Relaxed structures: Al3As2Bi

Films of Al3As2Bi with (100) faces were cut to different thicknesses. Each has the bulk's composition, and bare surfaces. Indices refer to the conventional cell of the ordered crystal (I-4m2). The in-plane lattice was held at the bulk's, and all atoms relaxed.

Al3As2Bi (I-4m2), relaxed in PBEsol:
{"group": "I-4m2", "cell": {"a": 4.167, "c": 17.679}, "sites": [["Al", "2b", 0, 0, 0.5], ["Al", "4e", 0, 0, 0.1547], ["As", "4f", 0, 0.5, 0.5771], ["Bi", "2c", 0, 0.5, 0.25]]}

The (100) surface of Al3As2Bi (I-4m2), 4.2 Å film, relaxed in PBEsol:
12
Lattice="4.1666 0 0 0 17.6793 0 0 0 15.0833" pbc="T T F"
Bi 0 4.833 5.596
As 0 16.253 6.322
As 0 10.608 6.901
Al 2.083 5.774 7.016
Al 2.083 17.304 7.12
Al 0 2.685 7.243
Al 2.083 11.525 7.84
Al 0 8.464 7.964
Al 0 14.614 8.067
As 2.083 1.768 8.182
As 2.083 7.414 8.761
Bi 2.083 13.672 9.487

The (100) surface of Al3As2Bi (I-4m2), 6.2 Å film, relaxed in PBEsol:
18
Lattice="4.1666 0 0 0 17.6793 0 0 0 17.1666" pbc="T T F"
Bi 0 4.334 6.04
As 0 16.405 6.32
As 0 10.094 6.353
Al 2.083 5.742 6.959
Al 2.083 11.263 6.958
Al 2.083 17.55 7.009
As 2.083 1.746 8.583
Al 0 3.19 8.583
As 2.083 7.574 8.583
Al 0 8.996 8.583
Bi 2.083 13.498 8.583
Al 0 15.434 8.583
Al 2.083 5.742 10.208
Al 2.083 11.263 10.208
Al 2.083 17.55 10.157
As 0 10.094 10.813
As 0 16.405 10.847
Bi 0 4.334 11.126

The (100) surface of Al3As2Bi (I-4m2), 8.3 Å film, relaxed in PBEsol:
24
Lattice="4.1666 0 0 0 17.6793 0 0 0 19.25" pbc="T T F"
Bi 0 4.436 6.154
As 0 16.495 6.211
As 0 9.942 6.355
Al 2.083 11.13 6.926
Al 2.083 17.529 7.05
Al 2.083 5.702 7.28
Al 0 15.124 8.245
Bi 2.083 13.397 8.395
Al 0 3.036 8.522
Al 0 8.928 8.592
As 2.083 1.639 8.697
As 2.083 7.557 8.858
As 0 16.397 10.392
As 0 10.479 10.552
Al 2.083 0.088 10.658
Al 2.083 11.876 10.728
Bi 0 4.557 10.855
Al 2.083 6.284 11.005
Al 0 14.542 11.97
Al 0 8.69 12.2
Al 0 2.291 12.324
As 2.083 1.102 12.895
As 2.083 7.655 13.039
Bi 2.083 13.276 13.096

The (100) surface of Al3As2Bi (I-4m2), 10.4 Å film, relaxed in PBEsol:
30
Lattice="4.1666 0 0 0 17.6793 0 0 0 21.3333" pbc="T T F"
Bi 0 4.37 6.018
As 0 10.068 6.392
As 0 16.281 6.393
Al 2.083 11.234 6.961
Al 2.083 5.649 7.124
Al 2.083 17.379 7.105
Al 0 2.969 8.386
Bi 2.083 13.41 8.525
As 2.083 1.599 8.611
As 2.083 7.563 8.632
Al 0 8.93 8.569
Al 0 15.124 8.568
Al 2.083 0.207 10.667
Bi 0 4.476 10.667
Al 2.083 6.185 10.667
As 0 10.277 10.667
Al 2.083 11.679 10.667
As 0 16.472 10.667
As 2.083 1.599 12.722
As 2.083 7.563 12.701
Al 0 8.93 12.764
Bi 2.083 13.41 12.808
Al 0 15.124 12.765
Al 0 2.969 12.947
Al 2.083 5.649 14.209
Al 2.083 17.379 14.229
Al 2.083 11.234 14.372
As 0 10.068 14.941
As 0 16.281 14.94
Bi 0 4.37 15.315
